ScTi2N3 (Immm)

ScTi2N3 was modelled from TiN (Fm-3m) by replacing 33.3% of the Ti by Sc in an ordered pattern.

PBE: plane-wave DFT (VASP), gave the structure
PET-OMAD-S: machine-learned potential, relaxed for itself

Computing times, on virtual CPUs of a shared server
Method | k-points | One run
PBE (VASP) | 13×13×13 | 2.9 min on 2 CPUs
TPSS (VASP) | 13×13×13 | 3.8 min on 4 CPUs
PET-OMAD-S | n/a | under 1 s on 1 CPU
One run is the wall time to compute the 6-atom cell from scratch, at fixed geometry with those k-points, plus any analysis of its bands, orbitals and charges, which differs between methods.

The plasma energy is the unscreened one, from the bands' slopes on the Fermi surface, which was sampled on a fine grid of its own, and not on the k-mesh. It is not the plasmon's energy, which is shifted by transitions between bands. Among metals that have been measured, Drude fits to optical data mostly come within 10% of such values for simple and noble metals. They are up to about 40% lower for transition metals and their compounds, and lower still for strongly correlated ones. The mean over directions is a root mean square. The product ρλ of resistivity and mean free path follows from the Fermi surface alone, which was sampled on a fine grid of its own, and not on the k-mesh. It assumes one mean free path λ for all electrons, and gives neither ρ nor λ by itself. The smaller it is, the less resistivity a thin film's or wire's surfaces add. As a guide to real films it is rough: among metals that have been measured, fits to resistivity against thickness match it for some, and are larger for most, at times tenfold. The mean over directions is a harmonic one.

The crystal is orthorhombic (Immm). Its primitive cell in POSCAR format:
ScTi2N3
1.0
0 2.1621 2.1621
4.3385 0 0
-2.1692 2.1642 -4.3264
N Sc Ti
3 1 2
Direct
0 0.5 0
0.3272 0.8272 0.6543
0.6728 0.1728 0.3457
0 0 0
0.3344 0.3344 0.6688
0.6656 0.6656 0.3312

Method | Formation energy (eV/atom) | Volume per atom (Å³) | Drude plasma energy (mean over directions), in eV | Resistivity times mean free path, ρλ (mean over directions), in 10⁻¹⁶ Ω m²
PBE | −1.786 | 10.15 | 5.98 | 8.87
PET-OMAD-S | −2.014 | 9.80 | n/a | n/a

It has no band gap in PBE, and the states at the Fermi level are mainly Ti d.

At 0 K, PET-OMAD-S finds no imaginary vibration in a supercell of 48 atoms. Its PBE energy of mixing from TiN and ScN in the Fm-3m structure is +12 meV/atom.